Computed properties of Sr4Au4BiSb (P4/m)

This crystal was derived from Sr2Au2Bi (Cmmm) by relaxing it anew from a structure of space group P4/mbm, then replacing 50% of the Bi by Sb in an ordered pattern.

We optimised the atoms and lattice with plane-wave r2SCAN in our DFT code, keeping the symmetry. We then ran the hybrid HSE06 (our DFT code) and the hybrid HSEsol+SOC (our DFT code) on the result. For comparison we relaxed it with PBEsol (our DFT code).

Computing times, on virtual CPUs of a shared AMD EPYC server
Method | k-points | One run
r2SCAN (our DFT code) | 4×4×8 | 63 s on 1 CPU
r2SCAN (VASP) | 4×4×8 | not given
PBEsol (our DFT code) | 4×4×8 | 46 s on 1 CPU
r2SCAN+SOC (our DFT code) | 4×4×8 | 53 s on 4 CPUs
HSE06 (our DFT code) | 4×4×8 | 48 s on 8 CPUs
HSEsol+SOC (our DFT code) | 4×4×8 | 3 min on 16 CPUs
One run is the wall time to compute the 10-atom cell from scratch, at fixed geometry with those k-points, plus any analysis of its bands, orbitals and charges, which differs between methods.

HSE06 tends to make a metal's bands too wide and its moments too large, so a GGA is often nearer to measurement. HSEsol+SOC tends to make a metal's bands too wide and its moments too large, so a GGA is often nearer to measurement. HSEsol is HSE06's screened hybrid on PBEsol in place of PBE. The density of states is a broadened average over interpolated bands, and can be 20% or more from the value at the Fermi level itself.

Property | Method and value
Formation energy (eV/atom) | r2SCAN gives −0.829, PBEsol gives −0.736
Volume per atom (Å³) | r2SCAN gives 28.31, PBEsol gives 27.18
Bulk modulus (GPa) | PBEsol gives 50
Density of states within 0.4 eV of E_F (states/eV per atom) | r2SCAN gives 0.48, HSE06 gives 0.41, PBEsol gives 0.50, HSEsol+SOC gives 0.41
Shear modulus (GPa) | PBEsol gives 18
Debye temperature from elasticity (K) | PBEsol gives 157

It has no band gap in r2SCAN. It has none in HSE06 or HSEsol+SOC either.

At 0 K, PBEsol finds no imaginary vibration at the zone centre.

{"space_group": "P4/m (No. 83)", "abc_angstrom": [8.077, 8.077, 4.339], "angles": [90, 90, 90], "sites": [["Sr", "4j", 0.309, 0.1703, 0], ["Au", "4k", 0.127, 0.3875, 0.5], ["Sb", "1b", 0, 0, 0.5], ["Bi", "1d", 0.5, 0.5, 0.5]]}